Relaxed structures: KCd2InSe2S2

In KCd2InSe2S2, a fraction x of the Cd atoms was replaced by Mg. Every composition used one cell of 8 atoms with 2 of these sites, and the atoms and the lattice relaxed.

KCd2InSe2S2 (Fmm2), relaxed in LDA (GPAW):
{"group": "Fmm2", "cell": {"a": 8.75, "b": 9.61, "c": 10.234}, "sites": [["Cd", "8b", 0.25, 0.25, 0.2571], ["In", "4a", 0, 0, 0.5039], ["K", "4a", 0, 0, 0.9429], ["S", "8c", 0, 0.2108, 0.3722], ["Se", "8d", 0.2368, 0, 0.6473]]}

KCd2InSe2S2 (Fmm2), relaxed in r2SCAN+D3(BJ) (our DFT code):
{"group": "Fmm2", "cell": {"a": 9.076, "b": 9.896, "c": 9.952}, "sites": [["Cd", "8b", 0.25, 0.25, 0.2565], ["In", "4a", 0, 0, 0.5006], ["K", "4a", 0, 0, 0.9459], ["S", "8c", 0, 0.2112, 0.3714], ["Se", "8d", 0.231, 0, 0.6489]]}

KCd2InSe2S2 (Fmm2), relaxed in r2SCAN-L (VASP):
{"group": "Fmm2", "cell": {"a": 9.101, "b": 9.921, "c": 10.152}, "sites": [["Cd", "8b", 0.25, 0.25, 0.2567], ["In", "4a", 0, 0, 0.5005], ["K", "4a", 0, 0, 0.9465], ["S", "8c", 0, 0.211, 0.3721], ["Se", "8d", 0.2312, 0, 0.6477]]}

KCd2InSe2S2 (Fmm2), relaxed in HISS (our DFT code):
{"group": "Fmm2", "cell": {"a": 8.976, "b": 9.522, "c": 10.817}, "sites": [["Cd", "8b", 0.25, 0.25, 0.257], ["In", "4a", 0, 0, 0.5001], ["K", "4a", 0, 0, 0.963], ["S", "8c", 0, 0.2083, 0.3676], ["Se", "8d", 0.2262, 0, 0.6439]]}

KCd2InSe2S2 (Fmm2), relaxed in HSE06 (VASP) (doubtful: it relaxed to a cell whose proportions differ from the given one's by over 8%):
{"group": "Fmm2", "cell": {"a": 9.022, "b": 9.562, "c": 10.933}, "sites": [["Cd", "8b", 0.25, 0.25, 0.2568], ["In", "4a", 0, 0, 0.5002], ["K", "4a", 0, 0, 0.9638], ["S", "8c", 0, 0.2087, 0.3678], ["Se", "8d", 0.2268, 0, 0.6434]]}

KMgCdInSe2S2 (C2), relaxed in r2SCAN (our DFT code) (doubtful: two programs disagree under PBEsol):
{"group": "C2", "cell": {"a": 9.013, "b": 10.301, "c": 6.587, "beta": 132.61}, "sites": [["Cd", "2b", 0, 0.7561, 0.5], ["In", "2a", 0, 0.4995, 0], ["K", "2a", 0, 0.9572, 0], ["Mg", "2b", 0, 0.2574, 0.5], ["S", "4c", 0.2035, 0.3642, 0.4199], ["Se", "4c", 0.232, 0.6507, 0.0095]]}

KMgCdInSe2S2 (C2), relaxed in PBEsol (our DFT code) (doubtful: two programs disagree under PBEsol):
{"group": "C2", "cell": {"a": 8.924, "b": 10.305, "c": 6.534, "beta": 132.55}, "sites": [["Cd", "2b", 0, 0.7569, 0.5], ["In", "2a", 0, 0.5005, 0], ["K", "2a", 0, 0.9558, 0], ["Mg", "2b", 0, 0.2569, 0.5], ["S", "4c", 0.2051, 0.3644, 0.4205], ["Se", "4c", 0.233, 0.6505, 0.0065]]}

KMgCdInSe2S2 (C2), relaxed in LDA (GPAW):
{"group": "C2", "cell": {"a": 8.816, "b": 9.898, "c": 6.495, "beta": 132.19}, "sites": [["Cd", "2b", 0, 0.7571, 0.5], ["In", "2a", 0, 0.5007, 0], ["K", "2a", 0, 0.9493, 0], ["Mg", "2b", 0, 0.2556, 0.5], ["S", "4c", 0.2068, 0.3663, 0.4235], ["Se", "4c", 0.235, 0.6523, 0.0052]]}

KMgCdInSe2S2 (C2), relaxed in r2SCAN+D3(BJ) (our DFT code):
{"group": "C2", "cell": {"a": 9.054, "b": 9.867, "c": 6.631, "beta": 132.52}, "sites": [["Cd", "2b", 0, 0.7557, 0.5], ["In", "2a", 0, 0.4984, 0], ["K", "2a", 0, 0.9549, 0], ["Mg", "2b", 0, 0.2568, 0.5], ["S", "4c", 0.205, 0.3642, 0.423], ["Se", "4c", 0.2324, 0.6528, 0.0095]]}

KMgCdInSe2S2 (C2), relaxed in r2SCAN-L (VASP):
{"group": "C2", "cell": {"a": 8.997, "b": 10.207, "c": 6.592, "beta": 132.43}, "sites": [["Cd", "2b", 0, 0.7558, 0.5], ["In", "2a", 0, 0.4993, 0], ["K", "2a", 0, 0.9549, 0], ["Mg", "2b", 0, 0.2575, 0.5], ["S", "4c", 0.2027, 0.3648, 0.4217], ["Se", "4c", 0.2353, 0.6515, 0.013]]}

KMgCdInSe2S2 (C2), relaxed in HISS (our DFT code):
{"group": "C2", "cell": {"a": 8.924, "b": 10.634, "c": 6.487, "beta": 133.0}, "sites": [["Cd", "2b", 0, 0.7558, 0.5], ["In", "2a", 0, 0.499, 0], ["K", "2a", 0, 0.9643, 0], ["Mg", "2b", 0, 0.258, 0.5], ["S", "4c", 0.2029, 0.3637, 0.4175], ["Se", "4c", 0.2295, 0.6477, 0.009]]}

KMgCdInSe2S2 (C2), relaxed in HSE06 (VASP):
{"group": "C2", "cell": {"a": 8.945, "b": 10.78, "c": 6.496, "beta": 133.04}, "sites": [["Cd", "2b", 0, 0.7556, 0.5], ["In", "2a", 0, 0.4992, 0], ["K", "2a", 0, 0.9656, 0], ["Mg", "2b", 0, 0.258, 0.5], ["S", "4c", 0.2022, 0.3635, 0.4181], ["Se", "4c", 0.2311, 0.6474, 0.011]]}

KMg2InSe2S2 (Fmm2), relaxed in PBEsol (our DFT code) (doubtful: two programs disagree under PBEsol):
{"group": "Fmm2", "cell": {"a": 9.035, "b": 9.646, "c": 9.825}, "sites": [["In", "4a", 0, 0, 0.4971], ["K", "4a", 0, 0, 0.9629], ["Mg", "8b", 0.25, 0.25, 0.2568], ["S", "8c", 0, 0.2117, 0.3572], ["Se", "8d", 0.2256, 0, 0.656]]}

KMg2InSe2S2 (Fmm2), relaxed in HSE06 (VASP):
{"group": "Fmm2", "cell": {"a": 8.9, "b": 9.468, "c": 10.519}, "sites": [["In", "4a", 0, 0, 0.498], ["K", "4a", 0, 0, 0.9668], ["Mg", "8b", 0.25, 0.25, 0.2569], ["S", "8c", 0, 0.2097, 0.3586], ["Se", "8d", 0.2246, 0, 0.6521]]}

KMg2InSe2S2 (Fmm2), relaxed in LDA (CP2K):
{"group": "Fmm2", "cell": {"a": 9.003, "b": 9.722, "c": 9.514}, "sites": [["In", "4a", 0, 0, 0.5028], ["K", "4a", 0, 0, 0.0435], ["Mg", "8b", 0.25, 0.25, 0.2446], ["S", "8c", 0, 0.2137, 0.6382], ["Se", "8d", 0.2288, 0, 0.3441]]}
